Relaxed structures: CaMg8Al4

One point defect at a time was put into CaMg8Al4: Mg-on-Al antisite; Mg interstitial; Ca interstitial. The perfect cell has 26 atoms. Its lattice was held, and the atoms relaxed.

A neutral Mg-on-Al antisite in CaMg8Al4 (C2/m), 26-atom cell, relaxed in r2SCAN:
26
Lattice="-4.9831 4.9831 2.8112 4.9831 4.9831 2.8112 4.9831 4.9831 -8.4337" pbc="T T T"
Mg 2.835 4.977 -5.618
Mg 4.957 7.115 -5.598
Mg 6.463 10 -5.596
Al 2.492 2.492 -4.217
Al 2.491 7.469 -4.214
Mg 1.481 4.993 -2.829
Ca 4.983 4.983 -2.811
Mg -0.001 7.813 -2.805
Mg 4.974 8.48 -2.799
Mg 2.135 9.934 -2.788
Mg 5.017 11.444 -2.791
Al 2.505 2.519 -1.449
Al 2.492 7.475 -1.406
Al 2.478 12.43 -1.363
Ca 0 0 0
Mg -0.034 3.505 -0.021
Mg 2.848 5.016 -0.024
Mg 0.009 6.469 -0.012
Mg 4.984 7.137 -0.006
Mg 3.502 9.956 0.018
Al -2.492 2.492 1.406
Mg 2.492 2.492 1.406
Al 2.492 7.48 1.403
Mg -1.48 4.95 2.785
Mg 0.027 7.835 2.786
Mg 2.148 9.972 2.807

A neutral Mg-on-Al antisite in CaMg8Al4 (C2/m), 26-atom cell, relaxed in PBEsol:
26
Lattice="-4.9747 4.9746 2.8085 4.9747 4.9746 2.8085 4.9747 4.9747 -8.4256" pbc="T T T"
Mg 2.835 4.969 -5.613
Mg 4.949 7.099 -5.592
Mg 6.457 9.98 -5.591
Al 2.487 2.487 -4.213
Al 2.485 7.459 -4.21
Mg 1.484 4.986 -2.826
Ca 4.975 4.975 -2.809
Mg -0.002 7.806 -2.803
Mg 4.965 8.459 -2.795
Mg 2.126 9.919 -2.785
Mg 5.007 11.429 -2.787
Al 2.504 2.517 -1.448
Al 2.487 7.462 -1.404
Al 2.471 12.406 -1.361
Ca 0 0 0
Mg -0.032 3.494 -0.022
Mg 2.849 5.005 -0.024
Mg 0.01 6.464 -0.013
Mg 4.977 7.117 -0.006
Mg 3.491 9.938 0.017
Al -2.487 2.487 1.404
Mg 2.487 2.487 1.404
Al 2.49 7.465 1.402
Mg -1.482 4.943 2.782
Mg 0.026 7.825 2.784
Mg 2.139 9.954 2.805

A neutral Mg interstitial in CaMg8Al4 (C2/m), 26-atom cell, relaxed in r2SCAN:
27
Lattice="-4.9831 4.9831 2.8112 4.9831 4.9831 2.8112 4.9831 4.9831 -8.4337" pbc="T T T"
Al 2.244 7.804 -6.816
Mg 2.808 5.021 -5.832
Mg 4.935 7.042 -5.815
Mg 6.344 9.754 -5.677
Ca 0.317 9.583 -5.522
Al 2.516 7.429 -4.231
Mg 1.457 4.981 -2.877
Ca 4.822 5.143 -2.876
Mg 5.026 8.48 -2.917
Mg -0.004 7.849 -2.777
Mg 2.166 9.923 -2.768
Mg 4.922 11.381 -2.801
Al 2.637 7.314 -1.626
Al 2.522 2.636 -1.46
Al 7.397 7.567 -1.456
Al 2.461 12.424 -1.46
Mg -0.178 6.497 -0.112
Mg 3.53 10.169 -0.061
Mg 0.101 3.635 -0.002
Mg 2.851 5.054 0.114
Mg 4.916 7.242 0.103
Mg 2.042 7.979 0.895
Al 3.374 6.535 2.618
Mg -1.476 5.069 2.807
Mg -0.03 7.801 2.81
Mg 2.069 10.101 2.809
Al -2.495 7.406 4.167

A neutral Mg interstitial in CaMg8Al4 (C2/m), 26-atom cell, relaxed in PBEsol:
27
Lattice="-4.9747 4.9746 2.8085 4.9747 4.9746 2.8085 4.9747 4.9747 -8.4256" pbc="T T T"
Al 2.242 7.782 -6.826
Mg 2.813 5.008 -5.823
Mg 4.93 7.019 -5.807
Mg 6.326 9.747 -5.663
Ca 0.322 9.544 -5.51
Al 2.513 7.416 -4.235
Mg 1.461 4.974 -2.877
Ca 4.807 5.142 -2.872
Mg 5.018 8.456 -2.919
Mg 0.002 7.84 -2.769
Mg 2.16 9.9 -2.76
Mg 4.918 11.355 -2.8
Al 2.642 7.29 -1.626
Al 2.507 2.632 -1.452
Al 7.383 7.554 -1.455
Al 2.465 12.407 -1.462
Mg -0.184 6.495 -0.11
Mg 3.526 10.153 -0.057
Mg 0.101 3.643 0.008
Mg 2.855 5.045 0.114
Mg 4.905 7.238 0.102
Mg 2.027 7.976 0.892
Al 3.392 6.515 2.594
Mg -1.483 5.059 2.801
Mg -0.041 7.792 2.809
Mg 2.046 10.09 2.81
Al -2.494 7.396 4.167

A neutral Ca interstitial in CaMg8Al4 (C2/m), 26-atom cell, relaxed in r2SCAN:
27
Lattice="-4.9831 4.9831 2.8112 4.9831 4.9831 2.8112 4.9831 4.9831 -8.4337" pbc="T T T"
Al 7.354 7.677 -6.697
Mg 4.605 7.341 -6.083
Mg 2.574 4.997 -5.627
Mg 3.062 9.974 -5.519
Al 2.108 7.472 -4.241
Al 7.091 7.504 -4.203
Al 6.779 12.517 -3.965
Mg 4.581 8.616 -3.117
Ca 4.614 5.456 -3.044
Mg 1.237 4.892 -2.842
Mg 1.664 9.98 -2.816
Ca 4.614 14.504 -2.588
Mg 4.581 11.343 -2.516
Mg -0.378 7.635 -2.361
Al 2.37 7.299 -1.746
Al 6.779 7.443 -1.667
Mg 1.192 2.417 -0.619
Mg 4.492 7.439 -0.137
Mg 3.062 9.986 -0.113
Mg -0.26 4.997 -0.005
Mg 2.825 4.997 -0.005
Al -1.637 7.615 0.405
Mg 1.192 7.576 0.609
Al 3.346 7.361 2.397
Mg 1.237 5.101 2.832
Ca 1.519 9.98 2.806
Mg -0.492 7.537 2.938

A neutral Ca interstitial in CaMg8Al4 (C2/m), 26-atom cell, relaxed in PBEsol:
27
Lattice="-4.9747 4.9746 2.8085 4.9747 4.9746 2.8085 4.9747 4.9747 -8.4256" pbc="T T T"
Al 7.341 7.671 -6.694
Mg 4.598 7.32 -6.077
Mg 2.586 4.988 -5.622
Mg 3.051 9.961 -5.523
Al 2.105 7.46 -4.236
Al 7.079 7.491 -4.199
Al 6.764 12.507 -3.959
Mg 4.573 8.602 -3.126
Ca 4.605 5.452 -3.035
Mg 1.241 4.878 -2.84
Mg 1.647 9.963 -2.814
Ca 4.605 14.473 -2.592
Mg 4.573 11.324 -2.501
Mg -0.377 7.63 -2.359
Al 2.367 7.279 -1.741
Al 6.764 7.418 -1.668
Mg 1.186 2.394 -0.62
Mg 4.489 7.419 -0.139
Mg 3.051 9.964 -0.104
Mg -0.261 4.988 -0.005
Mg 2.824 4.988 -0.005
Al -1.634 7.606 0.402
Mg 1.186 7.582 0.61
Al 3.341 7.345 2.397
Mg 1.241 5.098 2.83
Ca 1.522 9.963 2.803
Mg -0.485 7.531 2.937
